Relaxed structures: LaGaO3

In LaGaO3, one La atom in 8 was replaced by K, Cd or Ta. All runs used one cell of 40 atoms, in which the atoms and the lattice relaxed.

K substituting for La in LaGaO3 (R-3c), 1 in 8, spin-polarized, relaxed in r2SCAN:
{"group": "R32", "cell": {"a": 11.086, "c": 13.309}, "sites": [["Ga", "6c", 0, 0, 0.2476], ["Ga", "18f", 0.0027, 0.4999, 0.7497], ["K", "3a", 0, 0, 0], ["La", "3b", 0, 0, 0.5], ["La", "9d", 0, 0.5023, 0], ["La", "9e", 0, 0.5, 0.5], ["O", "9d", 0, 0.28, 0], ["O", "9d", 0, 0.7632, 0], ["O", "9e", 0, 0.2201, 0.5], ["O", "9e", 0, 0.722, 0.5], ["O", "18f", 0.0555, 0.8901, 0.6649], ["O", "18f", 0.057, 0.1732, 0.1736]]}

K substituting for La in LaGaO3 (R-3c), 1 in 8, spin-polarized, relaxed in PBEsol (doubtful):
{"group": "R32", "cell": {"a": 11.071, "c": 13.229}, "sites": [["Ga", "6c", 0, 0, 0.2478], ["Ga", "18f", 0.0027, 0.5001, 0.7496], ["K", "3a", 0, 0, 0], ["La", "3b", 0, 0, 0.5], ["La", "9d", 0, 0.5031, 0], ["La", "9e", 0, 0.5002, 0.5], ["O", "9d", 0, 0.2826, 0], ["O", "9d", 0, 0.765, 0], ["O", "9e", 0, 0.2177, 0.5], ["O", "9e", 0, 0.7199, 0.5], ["O", "18f", 0.0531, 0.8881, 0.6647], ["O", "18f", 0.0544, 0.1738, 0.1743]]}

K substituting for La in LaGaO3 (R-3c), 1 in 8, spin-polarized, relaxed in r2SCAN+rVV10:
{"group": "R32", "cell": {"a": 11.054, "c": 13.262}, "sites": [["Ga", "6c", 0, 0, 0.2476], ["Ga", "18f", 0.0028, 0.5, 0.7496], ["K", "3a", 0, 0, 0], ["La", "3b", 0, 0, 0.5], ["La", "9d", 0, 0.5024, 0], ["La", "9e", 0, 0.5001, 0.5], ["O", "9d", 0, 0.2797, 0], ["O", "9d", 0, 0.7629, 0], ["O", "9e", 0, 0.2207, 0.5], ["O", "9e", 0, 0.7228, 0.5], ["O", "18f", 0.0562, 0.8908, 0.6649], ["O", "18f", 0.0575, 0.1731, 0.1735]]}

Cd substituting for La in LaGaO3 (R-3c), 1 in 8, spin-polarized, relaxed in r2SCAN:
{"group": "R32", "cell": {"a": 11.046, "c": 13.309}, "sites": [["Cd", "3a", 0, 0, 0], ["Ga", "6c", 0, 0, 0.249], ["Ga", "18f", 0.0055, 0.5034, 0.7498], ["La", "3b", 0, 0, 0.5], ["La", "9d", 0, 0.4992, 0], ["La", "9e", 0, 0.498, 0.5], ["O", "9d", 0, 0.2829, 0], ["O", "9d", 0, 0.7929, 0], ["O", "9e", 0, 0.2201, 0.5], ["O", "9e", 0, 0.7165, 0.5], ["O", "18f", 0.0535, 0.8856, 0.6644], ["O", "18f", 0.0541, 0.1711, 0.1736]]}

Cd substituting for La in LaGaO3 (R-3c), 1 in 8, spin-polarized, relaxed in PBEsol (doubtful):
{"group": "R32", "cell": {"a": 11.03, "c": 13.24}, "sites": [["Cd", "3a", 0, 0, 0], ["Ga", "6c", 0, 0, 0.2493], ["Ga", "18f", 0.0054, 0.5033, 0.75], ["La", "3b", 0, 0, 0.5], ["La", "9d", 0, 0.499, 0], ["La", "9e", 0, 0.4975, 0.5], ["O", "9d", 0, 0.2844, 0], ["O", "9d", 0, 0.7958, 0], ["O", "9e", 0, 0.218, 0.5], ["O", "9e", 0, 0.7139, 0.5], ["O", "18f", 0.0515, 0.8836, 0.6641], ["O", "18f", 0.0526, 0.1723, 0.1751]]}

Cd substituting for La in LaGaO3 (R-3c), 1 in 8, spin-polarized, relaxed in r2SCAN+rVV10:
{"group": "R32", "cell": {"a": 11.014, "c": 13.262}, "sites": [["Cd", "3a", 0, 0, 0], ["Ga", "6c", 0, 0, 0.249], ["Ga", "18f", 0.0054, 0.5033, 0.7498], ["La", "3b", 0, 0, 0.5], ["La", "9d", 0, 0.4993, 0], ["La", "9e", 0, 0.4981, 0.5], ["O", "9d", 0, 0.2827, 0], ["O", "9d", 0, 0.7925, 0], ["O", "9e", 0, 0.2206, 0.5], ["O", "9e", 0, 0.7171, 0.5], ["O", "18f", 0.054, 0.8862, 0.6645], ["O", "18f", 0.0545, 0.171, 0.1734]]}

Ta substituting for La in LaGaO3 (R-3c), 1 in 8, spin-polarized, relaxed in r2SCAN:
{"group": "R3", "cell": {"a": 11.023, "c": 13.406}, "sites": [["Ga", "3a", 0, 0, 0.0024], ["Ga", "3a", 0, 0, 0.509], ["Ga", "9b", 0.0022, 0.5009, 0.9992], ["Ga", "9b", 0.1699, 0.341, 0.8337], ["La", "3a", 0, 0, 0.7531], ["La", "9b", 0.0125, 0.5052, 0.7521], ["La", "9b", 0.1674, 0.3399, 0.5815], ["O", "9b", 0.0076, 0.2873, 0.2427], ["O", "9b", 0.0401, 0.1586, 0.4119], ["O", "9b", 0.0516, 0.6731, 0.4218], ["O", "9b", 0.0607, 0.8907, 0.9134], ["O", "9b", 0.1132, 0.4463, 0.4138], ["O", "9b", 0.1411, 0.6713, 0.9217], ["O", "9b", 0.1687, 0.1222, 0.5833], ["O", "9b", 0.1778, 0.0665, 0.0691], ["Ta", "3a", 0, 0, 0.3012]]}

Ta substituting for La in LaGaO3 (R-3c), 1 in 8, spin-polarized, relaxed in PBEsol:
{"group": "R3", "cell": {"a": 11.02, "c": 13.363}, "sites": [["Ga", "3a", 0, 0, 0.0027], ["Ga", "3a", 0, 0, 0.5102], ["Ga", "9b", 0.0018, 0.5009, 0.9993], ["Ga", "9b", 0.17, 0.3415, 0.8335], ["La", "3a", 0, 0, 0.7532], ["La", "9b", 0.0127, 0.5048, 0.7518], ["La", "9b", 0.1675, 0.341, 0.5807], ["O", "9b", 0.0094, 0.2897, 0.2413], ["O", "9b", 0.0374, 0.1579, 0.4115], ["O", "9b", 0.0491, 0.6738, 0.4232], ["O", "9b", 0.06, 0.8893, 0.9136], ["O", "9b", 0.1154, 0.4484, 0.414], ["O", "9b", 0.1483, 0.6725, 0.923], ["O", "9b", 0.169, 0.1255, 0.5837], ["O", "9b", 0.179, 0.0657, 0.0678], ["Ta", "3a", 0, 0, 0.3022]]}

Ta substituting for La in LaGaO3 (R-3c), 1 in 8, spin-polarized, relaxed in r2SCAN+rVV10:
{"group": "R3", "cell": {"a": 10.992, "c": 13.36}, "sites": [["Ga", "3a", 0, 0, 0.0022], ["Ga", "3a", 0, 0, 0.5088], ["Ga", "9b", 0.0023, 0.501, 0.9992], ["Ga", "9b", 0.1699, 0.3409, 0.8335], ["La", "3a", 0, 0, 0.7526], ["La", "9b", 0.0126, 0.5049, 0.7517], ["La", "9b", 0.1673, 0.3396, 0.5813], ["O", "9b", 0.0072, 0.2866, 0.2432], ["O", "9b", 0.0406, 0.1586, 0.4122], ["O", "9b", 0.0519, 0.6731, 0.4217], ["O", "9b", 0.0609, 0.8909, 0.9135], ["O", "9b", 0.1126, 0.4457, 0.414], ["O", "9b", 0.1409, 0.6713, 0.9217], ["O", "9b", 0.1686, 0.1215, 0.5836], ["O", "9b", 0.1778, 0.0669, 0.0691], ["Ta", "3a", 0, 0, 0.3005]]}
